Magnetic moments of NaCrGe2O6 (C2/c)

The starting structure is Materials Project mp-21213.

VASP relaxed the atoms and the lattice in PBE+U, with PBE PAW potentials (O, Na_pv, Cr_pv, Ge_d), a 520 eV cutoff, Gaussian smearing of 0.05 eV, U = 3.7 eV on Cr d and 4×4×4 k-points along the computed cell's own vectors. r2SCAN was run once at that geometry, with no U, from the same starting spins. Its potential for Cr has the 3p shell in the core. The spins are collinear and spin–orbit coupling is left out, so no moment has an orbital part. An atom's moment is the part within a sphere round it, so the atoms' moments needn't add up to the cell's. In a test, such moments on V to Ni lay typically 0.2 to 0.4 μB from measured ordered moments. In a test, a search of spin orders like the one below ended with antiparallel spins for three in four known antiferromagnets, and with parallel ones for seven in eight ferromagnets.

Computing times, on virtual CPUs of a shared server
Method | k-points | Work | Runs | Total CPU time
PBE+U (VASP) | 4×4×4 | 1 cell of 20 atoms, relaxed | 3 | 82 min
r2SCAN (VASP) | 4×4×4 | 1 cell of 20 atoms, fixed geometry | 1 | 67 min
A total includes any relaxation, mostly from another method's geometry, and further runs for band edges, spin states, other properties or references, whose cells and meshes can differ.

The PBE+U formation energy is against the pure elements, each relaxed by the same method but with no U on Cr. It includes the fitted corrections of Wang et al. (2021) that the Materials Project uses: −0.687 eV for each O and −1.999 eV for each Cr. In a test on known compounds, such values lay typically 0.05 eV per atom from measured enthalpies, and over 0.18 in one case of ten. It doesn't show whether the crystal is stable against other compounds.

Net spin moment of the 20-atom cell: PBE+U gives 6.00 μB, r2SCAN gives 6.00 μB
Formation energy: PBE+U gives −2.207 eV/atom
Volume: PBE+U gives 12.02 Å³ per atom

In PBE+U the state given has parallel spins, and a gap at the computed k-points. Its spins started with sizes of 4 μB on Cr. The crystal was first relaxed from a start with parallel spins, and one other pattern of signs was then tried at that geometry. The first state is the one given. The other had antiparallel spins that cancel, and lay 3 meV per atom of Cr above it. So small a difference leaves the true order open. The relaxation kept the symmetry of the atoms and their starting spins. Any distortions of under 0.02 Å were then averaged out.

The crystal is monoclinic (C2/c). Its 20-atom cell in JSON:
{"lattice_angstrom": [[5.0609, -4.4851, 0.0007], [5.0609, 4.4851, 0.0007], [-1.695, 0.0, 5.2962]], "species": ["O", "O", "O", "O", "O", "O", "O", "O", "O", "O", "O", "O", "Na", "Na", "Cr", "Cr", "Ge", "Ge", "Ge", "Ge"], "fractional": [[0.3751, 0.3506, 0.0071], [0.6494, 0.6249, 0.4929], [0.6249, 0.6494, 0.9929], [0.3506, 0.3751, 0.5071], [0.6324, 0.0866, 0.3103], [0.9134, 0.3676, 0.1897], [0.3676, 0.9134, 0.6897], [0.0866, 0.6324, 0.8103], [0.0231, 0.1874, 0.6292], [0.8126, 0.9769, 0.8708], [0.9769, 0.8126, 0.3708], [0.1874, 0.0231, 0.1292], [0.3028, 0.6972, 0.25], [0.6972, 0.3028, 0.75], [0.0892, 0.9108, 0.75], [0.9108, 0.0892, 0.25], [0.1938, 0.3857, 0.7267], [0.6143, 0.8062, 0.7733], [0.8062, 0.6143, 0.2733], [0.3857, 0.1938, 0.2267]]}

Spin moments in μB, in the same order of atoms:
PBE+U: 0.00 0.00 0.00 0.00 0.00 0.00 0.00 0.00 −0.03 −0.03 −0.03 −0.03 0.00 0.00 2.93 2.93 0.01 0.01 0.01 0.01
r2SCAN: 0.00 0.00 0.00 0.00 0.01 0.01 0.01 0.01 −0.01 −0.01 −0.01 −0.01 0.00 0.00 2.88 2.88 0.01 0.01 0.01 0.01